Relaxed structures: BaN3Cl

Films of BaN3Cl with (010) faces were cut to different thicknesses. Each has the bulk's composition, and bare surfaces. The in-plane lattice was held at the bulk's, and all atoms relaxed.

The (010) surface of BaN3Cl (P21/m), 4.4 Å film, relaxed in HSE06:
10
Lattice="7.9198 0.0352 0 -1.1134 5.4905 0 0 0 15.2244" pbc="T T F"
N 6.168 2.98 5.718
N 6.763 2.039 6.014
N 7.365 1.072 6.32
Cl 2.158 3.944 6.545
Ba 1.866 1.014 7.582
Ba 4.94 4.512 7.643
Cl 4.649 1.581 8.68
N -0.559 4.453 8.904
N 0.044 3.487 9.21
N 0.639 2.546 9.506

The (010) surface of BaN3Cl (P21/m), 4.4 Å film, relaxed in PBEsol:
10
Lattice="7.7397 0 0 -1.1123 5.4407 0 0 0 15.2244" pbc="T T F"
N 5.894 3.001 5.888
N 6.479 2.025 6.143
N 7.071 1.026 6.401
Cl 2.173 3.888 6.45
Ba 1.849 0.969 7.353
Ba 4.778 4.471 7.871
Cl 4.455 1.553 8.774
N -0.444 4.415 8.824
N 0.149 3.416 9.082
N 0.734 2.44 9.337

The (010) surface of BaN3Cl (P21/m), 4.4 Å film, relaxed in r2SCAN:
10
Lattice="7.8375 0.0086 0 -1.1203 5.4873 0 0 0 15.2244" pbc="T T F"
N 6.004 3.051 5.952
N 6.558 2.057 6.183
N 7.119 1.038 6.41
Cl 2.264 3.93 6.394
Ba 1.873 0.972 7.263
Ba 4.844 4.524 7.961
Cl 4.453 1.565 8.83
N -0.402 4.458 8.815
N 0.16 3.438 9.042
N 0.713 2.445 9.273

The (010) surface of BaN3Cl (P21/m), 6.7 Å film, relaxed in HSE06:
15
Lattice="7.9198 0.0352 0 -1.1134 5.4905 0 0 0 17.4488" pbc="T T F"
Cl 2.354 3.967 5.996
Ba 1.828 0.984 6.555
N 7.004 0.872 6.672
N 6.551 1.96 6.672
N 6.114 3.029 6.671
Cl 3.993 1.383 8.724
N 0.844 2.556 8.724
N 0.472 3.649 8.724
Ba 4.954 4.517 8.724
N 0.087 4.756 8.724
N 7.004 0.872 10.777
N 6.551 1.96 10.777
N 6.114 3.029 10.778
Ba 1.828 0.984 10.894
Cl 2.354 3.967 11.453

The (010) surface of BaN3Cl (P21/m), 6.7 Å film, relaxed in PBEsol:
15
Lattice="7.7397 0 0 -1.1123 5.4407 0 0 0 17.4488" pbc="T T F"
Cl 2.38 3.933 6.193
Ba 1.778 0.955 6.602
N 6.812 0.805 6.684
N 6.39 1.919 6.691
N 5.982 3.014 6.695
Cl 3.902 1.383 8.724
N 0.763 2.474 8.724
N 0.41 3.586 8.724
Ba 4.754 4.439 8.724
N 0.051 4.714 8.724
N 6.812 0.805 10.764
Ba 1.778 0.955 10.846
N 6.39 1.919 10.757
N 5.982 3.014 10.753
Cl 2.38 3.933 11.256

The (010) surface of BaN3Cl (P21/m), 6.7 Å film, relaxed in r2SCAN:
15
Lattice="7.8375 0.0086 0 -1.1203 5.4873 0 0 0 17.4488" pbc="T T F"
Cl 2.418 3.962 6.146
Ba 1.784 0.954 6.567
N 6.874 0.831 6.665
N 6.482 1.951 6.668
N 6.108 3.052 6.666
Cl 3.945 1.399 8.724
N 0.758 2.507 8.724
N 0.414 3.616 8.724
Ba 4.816 4.479 8.724
N 0.057 4.74 8.724
N 6.874 0.831 10.784
N 6.482 1.951 10.781
N 6.108 3.052 10.783
Ba 1.784 0.954 10.881
Cl 2.418 3.962 11.303

The (010) surface of BaN3Cl (P21/m), 8.9 Å film, relaxed in HSE06:
20
Lattice="7.9198 0.0352 0 -1.1134 5.4905 0 0 0 19.6731" pbc="T T F"
Cl 2.453 3.969 6.205
N 6.605 1.999 6.528
N 6.227 3.089 6.489
N 7.006 0.891 6.564
Ba 1.822 0.96 6.724
Ba 4.882 4.5 8.47
Cl 4.047 1.437 8.694
N 0.035 4.73 8.844
N 0.744 2.511 8.883
N 0.397 3.614 8.858
N 6.771 0.796 10.829
N 6.41 1.912 10.815
N 6.063 3.015 10.79
Cl 2.759 4.089 10.98
Ba 1.924 1.026 11.203
Ba 4.985 4.566 12.949
N 0.201 3.527 13.145
N -0.2 4.635 13.11
N 0.58 2.437 13.184
Cl 4.354 1.556 13.468

The (010) surface of BaN3Cl (P21/m), 8.9 Å film, relaxed in PBEsol:
20
Lattice="7.7397 0 0 -1.1123 5.4407 0 0 0 19.6731" pbc="T T F"
Cl 2.408 3.914 6.306
N 6.115 3.098 6.548
N 6.818 0.847 6.6
N 6.457 1.981 6.577
Ba 1.78 0.928 6.758
Ba 4.753 4.444 8.514
Cl 3.964 1.418 8.721
N 0.706 2.448 8.881
N 0.365 3.566 8.865
N 0.014 4.698 8.863
N 6.614 0.743 10.81
N 6.263 1.875 10.808
N 5.922 2.993 10.792
Cl 2.663 4.023 10.952
Ba 1.875 0.996 11.159
Ba 4.847 4.512 12.915
N 0.512 2.343 13.126
N 0.171 3.46 13.096
N -0.19 4.594 13.073
Cl 4.219 1.526 13.367

The (010) surface of BaN3Cl (P21/m), 8.9 Å film, relaxed in r2SCAN:
20
Lattice="7.8375 0.0086 0 -1.1203 5.4873 0 0 0 19.6731" pbc="T T F"
Cl 2.45 3.936 6.239
N 6.565 2.036 6.54
N 6.27 3.162 6.511
N 6.88 0.894 6.56
Ba 1.788 0.918 6.706
Ba 4.82 4.491 8.495
Cl 4.01 1.437 8.69
N 0.7 2.482 8.866
N 0.37 3.598 8.858
N 0.027 4.728 8.862
N 6.69 0.768 10.811
N 6.347 1.898 10.815
N 6.017 3.014 10.807
Cl 2.707 4.059 10.983
Ba 1.897 1.005 11.178
Ba 4.929 4.578 12.967
N 0.152 3.46 13.133
N -0.163 4.602 13.114
N 0.447 2.334 13.162
Cl 4.268 1.56 13.434
